Orthorhombic Cd2SnCuSe4 from first principles

This crystal was derived from Cd2SnZnO4 (Imm2; itself made from SnO by substitution) by replacing Zn by Cu, then replacing O by Se.

How was it computed?
r2SCAN+rVV10: meta-GGA DFT (VASP), gave the structure
HSE06: hybrid DFT (VASP), at the r2SCAN+rVV10 geometry
rev-vdW-DF2: plane-wave DFT (VASP), relaxed for itself

Computing times, on virtual CPUs of a shared Intel Xeon server
Method | k-points | One run
r2SCAN+rVV10 (VASP) | 8×8×8 | not given
rev-vdW-DF2 (VASP) | 8×8×8 | not given
MVS (VASP) | 8×8×8 | not given
HSE06 (VASP) | 6×6×6 | not given
PBEsol+DMFT (w2dynamics) | 6×6×6 | 10 min on 8 CPUs
One run is the wall time to compute the 8-atom cell from scratch, at fixed geometry with those k-points, plus any analysis of its bands, orbitals and charges, which differs between methods. HSE06 (VASP) takes its exact exchange from every second k-point along each axis. DMFT's k-points and times are for primitive cells, which can have fewer atoms, and one run covers its bands and all the iterations of its loop.

The cell's proportions changed by 23% as it relaxed. A machine-learned potential finds that this structure, once disturbed, distorts and gains at least 215 meV per atom. HSE06 tends to make a metal's bands too wide and its moments too large, so a GGA is often nearer to measurement. The density of states is a broadened average over interpolated bands, and can be 20% or more from the value at the Fermi level itself.

Where are the atoms?
The crystal is orthorhombic, Imm2 (No. 44), with a = 7.067 Å, b = 7.109 Å, c = 7.799 Å. Its sites are Se 8e (0.255, 0.235, 0.269); Cu 2b (1/2, 0, 0.289); Cd 2b (0, 1/2, 0.411), 2a (0, 0, 0.639); Sn 2a (0, 0, 0.086).

What does the calculation predict?
Property | r2SCAN+rVV10 | HSE06 | rev-vdW-DF2
Formation energy (eV/atom) | −0.202 | n/a | −0.153
Volume per atom (Å³) | 24.49 | n/a | 24.02
Density of states at E_F (states/eV per atom) | 0.28 | 0.19 | 0.34

It has no band gap in r2SCAN+rVV10, and the states at the Fermi level are mainly Se p. It has none in HSE06 either. Dynamical mean-field theory (PBEsol+DMFT in w2dynamics; U = 9.4 eV and J = 0.98 eV on Cu d; a static U of 3 eV on Se p) describes the paramagnet at 600 K. Such results depend on U and J, and some true Mott insulators stay metals. The paramagnet is a Fermi liquid. It has a mass enhancement of 1.0 and no large unscreened d moment.